Relaxed structures: SiC

In strained SiC, one Si atom in 16 was replaced by B, In or Bi. All runs used one cell of 32 atoms, in which the atoms and the lattice normal to the strained plane relaxed.

B substituting for Si in SiC (R3m), under +2% of biaxial strain in the (111) plane, 1 in 16, relaxed in PBEsol (VASP):
{"group": "R3m", "cell": {"a": 12.576, "c": 7.446}, "sites": [["B", "3a", 0, 0, 0.7498], ["C", "3a", 0, 0, 0.9839], ["C", "9b", 0.0009, 0.5004, 0.0027], ["C", "9b", 0.0777, 0.1555, 0.6738], ["C", "9b", 0.1661, 0.083, 0.3332], ["C", "18c", 0.0833, 0.4157, 0.6682], ["Si", "9b", 0.0001, 0.5, 0.7486], ["Si", "9b", 0.0822, 0.1645, 0.4197], ["Si", "9b", 0.1645, 0.0823, 0.0777], ["Si", "18c", 0, 0.2469, 0.7484]]}

In substituting for Si in SiC (R3m), under +2% of biaxial strain in the (111) plane, 1 in 16, spin-polarized, relaxed in PBEsol (VASP):
{"group": "R3m", "cell": {"a": 12.576, "c": 7.596}, "sites": [["C", "3a", 0, 0, 0.0313], ["C", "9b", 0.0934, 0.1868, 0.6581], ["C", "9b", 0.1676, 0.3352, 0.3312], ["C", "9b", 0.1677, 0.0839, 0.3372], ["C", "18c", 0.0022, 0.2499, 0.0002], ["In", "3a", 0, 0, 0.7471], ["Si", "9b", 0.0003, 0.5001, 0.7494], ["Si", "9b", 0.0848, 0.1695, 0.4141], ["Si", "9b", 0.1676, 0.0838, 0.0865], ["Si", "18c", 0.0012, 0.2532, 0.7485]]}

Bi substituting for Si in SiC (R3m), under +2% of biaxial strain in the (111) plane, 1 in 16, spin-polarized, relaxed in PBEsol (VASP):
{"group": "R3m", "cell": {"a": 12.576, "c": 7.614}, "sites": [["Bi", "3a", 0, 0, 0.7474], ["C", "3a", 0, 0, 0.0317], ["C", "9b", 0.0945, 0.189, 0.6565], ["C", "9b", 0.1676, 0.0838, 0.3374], ["C", "9b", 0.1678, 0.3355, 0.3311], ["C", "18c", 0.0022, 0.2496, 0.0001], ["Si", "9b", 0.0851, 0.1702, 0.4098], ["Si", "9b", 0.1667, 0.3335, 0.0829], ["Si", "9b", 0.1696, 0.0848, 0.0894], ["Si", "18c", 0.0002, 0.2551, 0.7498]]}
